Crystal record: NiIr3 (P4/mmm)

This crystal was built from NiCu3 (P4/mmm; itself made from Cu by substitution) by replacing Cu by Ir.

Method
We optimised the atoms and lattice with plane-wave PBEsol, keeping the symmetry. For comparison we relaxed it with the machine-learned potential PET-OMat-S.

Computing times, on virtual CPUs of a shared Intel Xeon (Granite Rapids) server
Method | k-points | One run
PBEsol | 14×14×5 | 34 s on 1 CPU
r2SCAN | 14×14×5 | 53 s on 1 CPU
PET-OMat-S | n/a | under 1 s on 1 CPU
One run is the wall time to compute the 4-atom cell from scratch, at fixed geometry with those k-points, plus any analysis of its bands, orbitals and charges, which differs between methods.

The properties listed below are for a state with no moment on Ni. The plasma energy is the unscreened one, from the bands' slopes on the Fermi surface, which was sampled on a fine grid of its own, and not on the k-mesh. It is not the plasmon's energy, which is shifted by transitions between bands. Among metals that have been measured, Drude fits to optical data mostly come within 10% of such values for simple and noble metals. They are up to about 40% lower for transition metals and their compounds, and lower still for strongly correlated ones. The mean over directions is a root mean square. Spin-orbit coupling can matter with Ir: in tests on metals with 5d elements, it lowered the plasma energy by 5% typically and 17% at most. The resistivity is only the part that phonons cause in a perfect, ordered crystal, by the Boltzmann equation with harmonic phonons and no thermal expansion. In tests, half of 39 compounds measured 1.2 to 2 times PBEsol's, in part from their defects. A third measured more, carbides often several times as much, and a few somewhat less. Spin-orbit coupling is left out, and can matter with Ir: in tests with Ta, W, Re, Ir and Pt, leaving it out put the resistivity 4 to 36% low. The mean over directions is the inverse of the mean conductivity, and is near a polycrystal's value.

Properties
Property | Method and value
Formation energy (eV/atom) | PBEsol gives 0.025, PET-OMat-S gives 0.021
Volume per atom (Å³) | PBEsol gives 13.18, PET-OMat-S gives 13.63
Resistivity from phonons at 300 K (mean over directions), in μΩ cm | PBEsol gives 7.65
Drude plasma energy (mean over directions), in eV | PBEsol gives 7.54

It has no band gap in PBEsol, and the states at the Fermi level are mainly Ir d and Ni d.

Stability
At 0 K, PBEsol finds no imaginary vibration in a supercell of 128 atoms. In PBEsol it is unstable against its elements.

Structure
{"space_group": "P4/mmm (No. 123)", "abc_angstrom": [2.692, 2.692, 7.274], "angles": [90, 90, 90], "sites": [["Ni", "1b", 0, 0, 0.5], ["Ir", "1a", 0, 0, 0], ["Ir", "2h", 0.5, 0.5, 0.261]]}